Crystal record: K2CoSi2O6 (C2221)

The starting structure is that of K2ZnGe2O6 (C2221), with Zn replaced by Co, and Ge replaced by Si.

Method
VASP relaxed the atoms and the lattice in PBE+U, with PBE PAW potentials (O, Si, K_sv, Co), a 520 eV cutoff, Gaussian smearing of 0.05 eV, U = 3.32 eV on Co d and 4×4×2 k-points along the computed cell's own vectors. r2SCAN was run once at that geometry, with no U, from the same starting spins. The spins are collinear and spin–orbit coupling is left out, so no moment has an orbital part. An atom's moment is the part within a sphere round it, so the atoms' moments needn't add up to the cell's. In a test, such moments on V to Ni lay typically 0.2 to 0.4 μB from measured ordered moments. In a test, a search of spin orders like the one below ended with antiparallel spins for three in four known antiferromagnets, and with parallel ones for seven in eight ferromagnets.

Computing times, on virtual CPUs of a shared Intel Xeon server
Method | k-points | Work | Runs | Total CPU time
PBE+U (VASP) | 4×4×2 | 1 cell of 22 atoms, relaxed | 3 | 62 min
r2SCAN (VASP) | 4×4×2 | 1 cell of 22 atoms, fixed geometry | 1 | 48 min
A total includes any relaxation, mostly from another method's geometry, and further runs for band edges, spin states, other properties or references, whose cells and meshes can differ.

The PBE+U formation energy is against the pure elements, each relaxed by the same method but with no U on Co. It includes the fitted corrections of Wang et al. (2021) that the Materials Project uses: −0.687 eV for each O and −1.638 eV for each Co. In a test on known compounds, such values lay typically 0.05 eV per atom from measured enthalpies, and over 0.18 in one case of ten. It doesn't show whether the crystal is stable against other compounds.

Structure
The crystal is orthorhombic, C2221 (No. 20), with a = 6.457 Å, b = 9.731 Å, c = 10.534 Å. These and the sites are of the conventional cell, and the computed one has 22 atoms.

Element | Site | Position | Spin moment in PBE+U (μB) | Spin moment in r2SCAN (μB)
O | 8c | 0.1984, 0.1775, 0.1659 | 0.04 | 0.05
O | 8c | 0.1420, 0.4209, 0.3742 | 0.04 | 0.06
O | 4a | 0.0187, 0, 0 | 0.00 | 0.01
O | 4b | 0, 0.0494, 3/4 | 0.00 | 0.00
Si | 8c | 0.1520, 0.0162, 0.1378 | 0.01 | 0.01
K | 8c | 0.0995, 0.6756, 0.0757 | 0.00 | 0.00
Co | 4b | 0, 0.3054, 1/4 | 2.70 | 2.65

Results
Property | Method and value
Net spin moment of the 22-atom cell | PBE+U gives 6.00 μB, r2SCAN gives 6.00 μB
Formation energy | PBE+U gives −2.651 eV/atom
Volume | PBE+U gives 15.04 Å³ per atom

In PBE+U the state given has parallel spins, and a gap at the computed k-points. Its spins started with sizes of 4 μB on Co. The crystal was first relaxed from a start with parallel spins, and one other pattern of signs was then tried at that geometry. The first state is the one given. The other had antiparallel spins that cancel, and lay within 1 meV per atom of Co of it, above or below. So small a difference leaves the true order open. The relaxation kept the symmetry of the atoms and their starting spins. Any distortions of under 0.02 Å were then averaged out.